Relaxed structures: Fe5Ga3

In Fe5Ga3, one Fe atom in 20 (site 3 of 3) was replaced by Co or Ru. All runs used one cell of 32 atoms, in which the atoms and the lattice relaxed.

Fe5Ga3 (Cmmm), spin-polarized, relaxed in r2SCAN (doubtful):
{"group": "Cmmm", "cell": {"a": 7.541, "b": 7.701, "c": 3.496}, "sites": [["Fe", "2a", 0, 0, 0], ["Fe", "4e", 0.25, 0.25, 0], ["Fe", "4h", 0.2498, 0.5, 0.5], ["Ga", "2b", 0, 0.5, 0], ["Ga", "4j", 0, 0.2368, 0.5]]}

Co substituting for Fe (site 3 of 3) in Fe5Ga3 (Cmmm), 1 in 20, spin-polarized, relaxed in PBEsol:
{"group": "Fmm2", "cell": {"a": 7.519, "b": 15.082, "c": 13.281}, "sites": [["Co", "4a", 0, 0, 0.6156], ["Fe", "4a", 0, 0, 0.1187], ["Fe", "4a", 0, 0, 0.3806], ["Fe", "4a", 0, 0, 0.8823], ["Fe", "8b", 0.25, 0.25, 0.0001], ["Fe", "8c", 0, 0.2494, 0.6316], ["Fe", "8c", 0, 0.2499, 0.869], ["Fe", "8d", 0.2476, 0, 0.2489], ["Fe", "16e", 0.2469, 0.1261, 0.1253], ["Fe", "16e", 0.2492, 0.1241, 0.8749], ["Ga", "8b", 0.25, 0.25, 0.2503], ["Ga", "8c", 0, 0.1131, 0.7468], ["Ga", "8c", 0, 0.1162, 0.2501], ["Ga", "8c", 0, 0.1334, 0.5017], ["Ga", "8c", 0, 0.1345, 0.0002], ["Ga", "8d", 0.2485, 0, 0.5024]]}

Ru substituting for Fe (site 3 of 3) in Fe5Ga3 (Cmmm), 1 in 20, spin-polarized, relaxed in PBEsol:
{"group": "Fmm2", "cell": {"a": 7.345, "b": 14.838, "c": 14.048}, "sites": [["Fe", "4a", 0, 0, 0.1216], ["Fe", "4a", 0, 0, 0.3826], ["Fe", "4a", 0, 0, 0.8772], ["Fe", "8b", 0.25, 0.25, 0.0001], ["Fe", "8c", 0, 0.2494, 0.3703], ["Fe", "8c", 0, 0.2499, 0.1303], ["Fe", "8d", 0.2475, 0, 0.2516], ["Fe", "16e", 0.2422, 0.1276, 0.1254], ["Fe", "16e", 0.2493, 0.1255, 0.8747], ["Ga", "8b", 0.25, 0.25, 0.2506], ["Ga", "8c", 0, 0.1153, 0.252], ["Ga", "8c", 0, 0.1161, 0.7488], ["Ga", "8c", 0, 0.135, 0.9987], ["Ga", "8c", 0, 0.1352, 0.5006], ["Ga", "8d", 0.2427, 0, 0.9983], ["Ru", "4a", 0, 0, 0.6155]]}

Ru substituting for Fe (site 3 of 3) in Fe5Ga3 (Cmmm), 1 in 20, spin-polarized, relaxed in r2SCAN (doubtful):
{"group": "Fmm2", "cell": {"a": 7.038, "b": 15.404, "c": 15.102}, "sites": [["Fe", "4a", 0, 0, 0.1258], ["Fe", "4a", 0, 0, 0.6247], ["Fe", "4a", 0, 0, 0.8751], ["Fe", "8b", 0.25, 0.25, 0.0003], ["Fe", "8c", 0, 0.2497, 0.6246], ["Fe", "8c", 0, 0.2498, 0.3745], ["Fe", "8d", 0.244, 0, 0.7488], ["Fe", "16e", 0.2441, 0.1277, 0.8748], ["Fe", "16e", 0.2493, 0.1254, 0.125], ["Ga", "8b", 0.25, 0.25, 0.2491], ["Ga", "8c", 0, 0.1173, 0.2509], ["Ga", "8c", 0, 0.1197, 0.7488], ["Ga", "8c", 0, 0.1312, 0.4992], ["Ga", "8c", 0, 0.1319, 0.0009], ["Ga", "8d", 0.2464, 0, 0.0014], ["Ru", "4a", 0, 0, 0.3783]]}
